Crystal record: DyFeCo4 (P-6m2)

This crystal was built from DyFeNi4 (P-6m2) by replacing Ni by Co.

The geometry is from PBEsol (VASP, 500 eV cutoff) under symmetry constraints. Single-point runs followed with LAK (VASP). Values from the machine-learned potential PET-OMat-S follow a separate relaxation.

Computing times, on virtual CPUs of a shared server
Method | k-points | One run
PBEsol (VASP) | 10×10×10 | 3 min on 12 CPUs
LAK (VASP) | 10×10×10 | 18 min on 8 CPUs
PET-OMat-S | n/a | under 1 s on 1 CPU
One run is the wall time to compute the 6-atom cell from scratch, at fixed geometry with those k-points, plus any analysis of its bands, orbitals and charges, which differs between methods.

The density of states is a broadened average over interpolated bands, and can be 20% or more from the value at the Fermi level itself. PBEsol: Without U the 4f levels lie too near the Fermi level. LAK: Without U the 4f levels lie too near the Fermi level. The spins were started parallel, and another order may lie lower.

data_DyFeCo4
_symmetry_space_group_name_H-M 'P-6m2'
_symmetry_Int_Tables_number 187
_cell_length_a 4.823
_cell_length_b 4.823
_cell_length_c 3.914
_cell_angle_alpha 90
_cell_angle_beta 90
_cell_angle_gamma 120
loop_
_atom_site_label
_atom_site_fract_x
_atom_site_fract_y
_atom_site_fract_z
Fe1 0 0 0
Co1 0.3333 0.6667 0
Co2 0.1678 0.3356 0.5
Dy1 0.6667 0.3333 0

Formation energy (eV/atom): PBEsol gives −0.101, PET-OMat-S gives −0.129
Spin moment per atom (μB): PBEsol gives 2.12, LAK gives 2.31
Volume per atom (Å³): PBEsol gives 13.14, PET-OMat-S gives 13.86
Bulk modulus (GPa): PET-OMat-S gives 133
Density of states at E_F (states/eV per atom): PBEsol gives 2.06, LAK gives 1.36

It has no band gap in PBEsol, and the states at the Fermi level are mainly Co d and Dy f. With 13×13×13 k-points in place of 10×10×10, PBEsol gives a density of states at E_F of 2.56 states/eV per atom.

At 0 K, PET-OMat-S finds no imaginary vibration in a supercell of 48 atoms.